Computed properties of MgHgMn2Te4 (R3m)

This crystal was derived from MgHgZn2Te4 (R3m; itself made from ZnTe by substitution) by replacing Zn by Mn.

Method
The DFT code relaxed the cell in HSE06, with the DFT code's soft PAW datasets, plane waves to 420 eV, Gaussian smearing of 0.02 eV. A copy was also relaxed with r2SCAN.

Computing times, on virtual CPUs of a shared AMD EPYC server
Method | k-points | One run
HSE06 | 7×7×7 | 2 min on 16 CPUs
r2SCAN | 7×7×7 | 2.9 min on 2 CPUs
r2SCAN (second run) | 7×7×7 | 2.6 min on 1 CPU
PBE0 | 4×4×4 | 1.7 min on 6 CPUs
One run is the wall time to compute the 8-atom cell from scratch, at fixed geometry with those k-points, plus any analysis of its bands, orbitals and charges, which differs between methods.

Spin-orbit coupling is left out of the properties listed below, though the crystal holds Hg and Te. The formation energy's elemental references include antiferromagnetic fcc Mn. Bulk MgHgMn2Te4 was computed with parallel spins. At its relaxed geometry under PBEsol, the lower of two antiparallel starts ends about 140 meV per magnetic atom lower, so the moment, gap and stability given are not the ground state's.

Structure
The crystal is trigonal (R3m). Its primitive cell in JSON:
{"lattice_angstrom": [[-4.5804, 0.0, 0.0], [2.2902, -3.9667, 0.0], [2.2902, 1.3222, 14.8531]], "species": ["Mg", "Mn", "Mn", "Te", "Te", "Te", "Te", "Hg"], "fractional": [[0.7477, 0.8739, 0.6216], [0.2489, 0.1245, 0.3734], [0.7507, 0.3754, 0.1261], [0.8734, 0.9367, 0.8102], [0.3733, 0.1867, 0.56], [0.8756, 0.4378, 0.3135], [0.3788, 0.6894, 0.0682], [0.2514, 0.6257, 0.8771]]}

Properties
Band gap (eV): HSE06 gives 1.17, r2SCAN gives 0.64
Formation energy (eV/atom): HSE06 gives −0.684, r2SCAN gives −0.594
Spin moment per atom (μB): HSE06 gives 1.25, r2SCAN gives 1.25
Volume per atom (Å³): HSE06 gives 33.73, r2SCAN gives 33.43

PBEsol in a DFT program disagrees on the formation energy, giving −0.163 eV/atom. PBE0 typically makes a semiconductor's gap 0.5 eV too wide. The hybrid PBE0 in a DFT program disagrees on the band gap, giving 1.81 eV.

Stability
At 0 K, the machine-learned potential MACE-MPA-0+D3(BJ) finds no imaginary vibration in a supercell of 32 atoms.